Crystal record: Zr3TiNb2N6 (Pm)

The starting structure is that of ZrN (Fm-3m), with 1/6 of the Zr replaced by Ti and 1/3 of the Zr replaced by Nb in one ordered arrangement.

PBE: plane-wave DFT (VASP), gave the structure
PET-OMAD-S: machine-learned potential, relaxed for itself

Computing times, on virtual CPUs of a shared server
Method | k-points | One run
PBE (VASP) | 6×9×4 | 5.1 min on 2 CPUs
PET-OMAD-S | n/a | under 1 s on 1 CPU
One run is the wall time to compute the 12-atom cell from scratch, at fixed geometry with those k-points, plus any analysis of its bands, orbitals and charges, which differs between methods.

The density of states is a broadened average over interpolated bands, and can be 20% or more from the value at the Fermi level itself. The k-mesh alone can make changes of about 3% in the density of states, so its trend here is hardly resolved.

Monoclinic, Pm (No. 6), with a = 5.497 Å, b = 3.165 Å, c = 7.791 Å, β = 90.4°
N 1a (0.005, 0, 0.009), 1b (0.497, 1/2, 0.005), 1a (0.329, 0, 0.323), 1b (0.159, 1/2, 0.668), 1b (0.842, 1/2, 0.340), 1a (0.666, 0, 0.654)
Ti 1b (0.172, 1/2, 0.168)
Zr 1a (0.669, 0, 0.174), 1b (0.831, 1/2, 0.830), 1a (0.330, 0, 0.835)
Nb 1a (0.023, 0, 0.494), 1b (0.476, 1/2, 0.500)

Property | Method and value
Formation energy (eV/atom) | PBE gives −1.496, PET-OMAD-S gives −1.695
Volume per atom (Å³) | PBE gives 11.29, PET-OMAD-S gives 10.96
Bulk modulus (GPa) | PET-OMAD-S gives 255
Density of states within 0.4 eV of E_F (states/eV per atom) | PBE gives 0.39

It has no band gap in PBE, and the states at the Fermi level are mainly Zr d, Nb d and Ti d.

At 0 K, PET-OMAD-S finds it unstable, with imaginary vibration in a supercell of 48 atoms (down to 44i cm⁻¹).